Monoclinic Ba3HgCrO6 from first principles

The starting structure is that of Sr3ScRhO6 (R-3c), with Rh replaced by Cr, Sc replaced by Hg, and Sr replaced by Ba.

VASP relaxed the atoms and the lattice in PBE+U, with PBE PAW potentials (O, Cr_pv, Ba_sv_GW, Hg), a 520 eV cutoff, Gaussian smearing of 0.05 eV, U = 3.7 eV on Cr d and 3×3×3 k-points along the computed cell's own vectors. r2SCAN was run once at that geometry, with no U, from the same starting spins. Its potential for Cr has the 3p shell in the core. The spins are collinear and spin–orbit coupling is left out, so no moment has an orbital part. An atom's moment is the part within a sphere round it, so the atoms' moments needn't add up to the cell's. In a test, such moments on V to Ni lay typically 0.2 to 0.4 μB from measured ordered moments. In a test, a search of spin orders like the one below ended with antiparallel spins for three in four known antiferromagnets, and with parallel ones for seven in eight ferromagnets.

Computing times, on virtual CPUs of a shared Intel Xeon server
Method | k-points | Work | Runs | Total CPU time
PBE+U (VASP) | 3×3×3 | 1 cell of 22 atoms, relaxed | 18 | 13 h
r2SCAN (VASP) | 3×3×3 | 1 cell of 22 atoms, fixed geometry | 1 | 59 min
A total includes any relaxation, mostly from another method's geometry, and further runs for band edges, spin states, other properties or references, whose cells and meshes can differ.

The PBE+U formation energy is against the pure elements, each relaxed by the same method but with no U on Cr. It includes the fitted corrections of Wang et al. (2021) that the Materials Project uses: −0.687 eV for each O and −1.999 eV for each Cr. In a test on known compounds, such values lay typically 0.05 eV per atom from measured enthalpies, and over 0.18 in one case of ten. It doesn't show whether the crystal is stable against other compounds.

The crystal is monoclinic, C2/c (No. 15), with a = 10.083 Å, b = 10.185 Å, c = 7.034 Å, β = 91.9°. These and the sites are of the conventional cell, and the computed one has 22 atoms.

Element | Site | Position | Spin moment in PBE+U (μB) | Spin moment in r2SCAN (μB)
O | 8f | 0.1482, 0.4065, 0.4157 | −0.04 | −0.04
O | 8f | 0.0737, 0.1582, 0.5460 | −0.02 | 0.00
O | 8f | 0.2432, 0.1851, 0.2382 | −0.05 | −0.05
Cr | 4d | 1/4, 3/4, 0 | 2.15 | 2.08
Ba | 4e | 0, 0.6083, 1/4 | 0.00 | 0.00
Ba | 8f | 0.3214, 0.4292, 0.1089 | 0.00 | 0.00
Hg | 4e | 0, 0.2449, 1/4 | 0.02 | 0.03

Net spin moment of the 22-atom cell: PBE+U gives 4.00 μB, r2SCAN gives 3.99 μB
Formation energy: PBE+U gives −2.392 eV/atom
Volume: PBE+U gives 16.41 Å³ per atom

In PBE+U the state given has parallel spins, and a gap at the computed k-points. Its spins started with sizes of 4 μB on Cr. The crystal was first relaxed from a start with parallel spins, and one other pattern of signs was then tried at that geometry. The first state was taken further. The other had antiparallel spins that cancel, and lay 87 meV per atom of Cr above it. An order that wasn't tried may lie lower. While the symmetry was kept, the lowest of these states had partly filled d levels and no gap. So it was relaxed again with no symmetry, which lets the d orbitals fill otherwise. That lowered it by 20 meV per atom, and gave the structure and values here. The orders weren't compared again. Any distortions of under 0.02 Å were then averaged out. The crystal started in the space group R-3c and ended in C2/c. That change may belong to this one state at 0 K, and need not be seen in a sample.